Hexagonal Mg2Y2O5 from first principles

Mg2Y2O5 was built from Mg2Sc2O5 (P63mc; itself made from Zn2In2O5 by substitution) by replacing Sc by Y.

The geometry is from r2SCAN (VASP, 520 eV cutoff) under symmetry constraints. Single-point runs followed with the hybrid HSE06 (VASP). Values from PBEsol (VASP) and the machine-learned potential MACE-MPA-0 follow a separate relaxation.

Computing times, on virtual CPUs of a shared Intel Xeon server
Method | k-points | One run
r2SCAN (VASP) | 7×7×1 | 5 min on 1 CPU
PBEsol (VASP) | 7×7×1 | 2.5 min on 1 CPU
SCAN (VASP) | 7×7×1 | 5.7 min on 6 CPUs
mTASK (VASP) | 7×7×1 | 22 min on 1 CPU
HSE06 (VASP) | 5×5×1 | 14 min on 12 CPUs
MACE-MPA-0 | n/a | under 1 s on 1 CPU
One run is the wall time to compute the 18-atom cell from scratch, at fixed geometry with those k-points, plus any analysis of its bands, orbitals and charges, which differs between methods. Semilocal runs correct the energies, forces and stresses of HSE06 (VASP) for a coarse k-mesh, and a single run's time leaves them out.

The HSE06 k-mesh is coarse, which can put its gap about 0.05 eV off.

Hexagonal, P63/mmc (No. 194), with a = 3.562 Å, c = 23.203 Å
O 4f (2/3, 1/3, 0.1526), 4f (1/3, 2/3, 0.0459), 2c (1/3, 2/3, 1/4)
Mg 4f (1/3, 2/3, 0.1300)
Y 2a (0, 0, 0), 2d (2/3, 1/3, 1/4)

Mg has 4 O at 1.95 to 2.12 Å.

At 0 K, PBEsol finds no imaginary vibration at the zone centre, though MACE-MPA-0 finds it unstable, with imaginary vibration in a supercell of 72 atoms (down to 100i cm⁻¹).

Property | r2SCAN | HSE06 | PBEsol | MACE-MPA-0
Band gap (eV) | 3.48 | 4.46 | 2.83 | n/a
Formation energy (eV/atom) | −3.297 | n/a | −3.086 | −3.123
Volume per atom (Å³) | 14.16 | n/a | 14.03 | 14.66
Bulk modulus (GPa) | 128 | n/a | 126 | 117
Harmonic-mean electron mass (m_e) | 0.448 | 0.439 | 0.417 | n/a
Shear modulus (GPa) | 52 | n/a | 50 | 50
Debye temperature from elasticity (K) | 499 | n/a | 487 | 492
Highest TO phonon at Γ (cm⁻¹) | n/a | n/a | 661 | 617

In r2SCAN the gap is nearly direct; the valence edge is mainly O p; the conduction edge is mainly O s and Y s. mTASK in the program VASP disagrees on the harmonic-mean electron mass, giving 0.638 m_e.